Relaxed structures: Ti5Ta3C4

One point defect at a time was put into Ti5Ta3C4: C vacancy (next to 2 Ta and 4 Ti); Ti vacancy (site 3 of 3). The perfect cell has 24 atoms. Its lattice was held, and the atoms relaxed.

A neutral C vacancy (next to 2 Ta and 4 Ti) in Ti5Ta3C4 (R3m), 24-atom cell, relaxed in r2SCAN:
23
Lattice="-6.1048 0 0 3.0524 -5.2869 0 0 3.5246 9.9931" pbc="T T T"
Ta -1.492 -4.391 0.614
Ta 1.492 -4.391 0.614
Ti -3.052 -1.745 0.611
Ta 0 -1.719 0.582
C 0 0.011 1.867
Ti -3.052 -3.587 3.13
Ti -4.652 -0.828 3.135
Ti -1.453 -0.828 3.135
Ti 0 -3.531 3.182
C 0 -1.775 4.355
C -4.568 0.88 4.361
C -1.537 0.88 4.361
Ti 0 -0.002 5.536
Ta -1.506 -2.669 5.621
Ta 1.506 -2.669 5.621
Ta -3.052 -0.011 5.642
C -3.052 1.741 6.887
Ti -3.052 -1.799 8.097
Ti 0 -1.857 8.163
Ti -4.547 0.908 8.17
Ti -1.558 0.908 8.17
C -4.586 2.666 9.355
C -1.519 2.666 9.355

A neutral C vacancy (next to 2 Ta and 4 Ti) in Ti5Ta3C4 (R3m), 24-atom cell, relaxed in PBEsol:
23
Lattice="-6.0646 0 0 3.0323 -5.2521 0 0 3.5014 9.9225" pbc="T T T"
Ta -1.484 -4.357 0.61
Ta 1.484 -4.357 0.61
Ti -3.032 -1.731 0.597
Ta 0 -1.71 0.586
C 0 0.016 1.855
Ti -3.032 -3.561 3.11
Ti -4.62 -0.824 3.11
Ti -1.445 -0.824 3.11
Ti 0 -3.507 3.157
C 0 -1.76 4.323
C -4.54 0.873 4.328
C -1.524 0.873 4.328
Ti 0 -0.003 5.497
Ta -1.5 -2.649 5.584
Ta 1.5 -2.649 5.584
Ta -3.032 -0.015 5.599
C -3.032 1.724 6.845
Ti -3.032 -1.788 8.045
Ti 0 -1.844 8.099
Ti -4.518 0.899 8.114
Ti -1.547 0.899 8.114
C -4.554 2.647 9.289
C -1.511 2.647 9.289

A neutral Ti vacancy (site 3 of 3) in Ti5Ta3C4 (R3m), 24-atom cell, relaxed in r2SCAN:
{"group": "R3m", "cell": {"a": 6.105, "c": 29.979}, "sites": [["C", "3a", 0, 0, 0.4365], ["C", "3a", 0, 0, 0.9377], ["C", "9b", 0.0035, 0.5017, 0.1881], ["C", "9b", 0.1701, 0.3403, 0.0205], ["Ta", "9b", 0.1682, 0.3363, 0.1465], ["Ta", "9b", 0.1721, 0.3441, 0.6482], ["Ti", "3a", 0, 0, 0.3116], ["Ti", "3a", 0, 0, 0.5615], ["Ti", "3a", 0, 0, 0.8153], ["Ti", "9b", 0.0158, 0.5079, 0.5617], ["Ti", "9b", 0.0172, 0.5086, 0.0604]]}

A neutral Ti vacancy (site 3 of 3) in Ti5Ta3C4 (R3m), 24-atom cell, relaxed in PBEsol:
{"group": "R3m", "cell": {"a": 6.065, "c": 29.768}, "sites": [["C", "3a", 0, 0, 0.4364], ["C", "3a", 0, 0, 0.9376], ["C", "9b", 0.0029, 0.5014, 0.1881], ["C", "9b", 0.1696, 0.3391, 0.0208], ["Ta", "9b", 0.1679, 0.3358, 0.1462], ["Ta", "9b", 0.1713, 0.3426, 0.648], ["Ti", "3a", 0, 0, 0.3119], ["Ti", "3a", 0, 0, 0.5614], ["Ti", "3a", 0, 0, 0.8154], ["Ti", "9b", 0.0151, 0.5075, 0.5618], ["Ti", "9b", 0.0162, 0.5081, 0.0606]]}
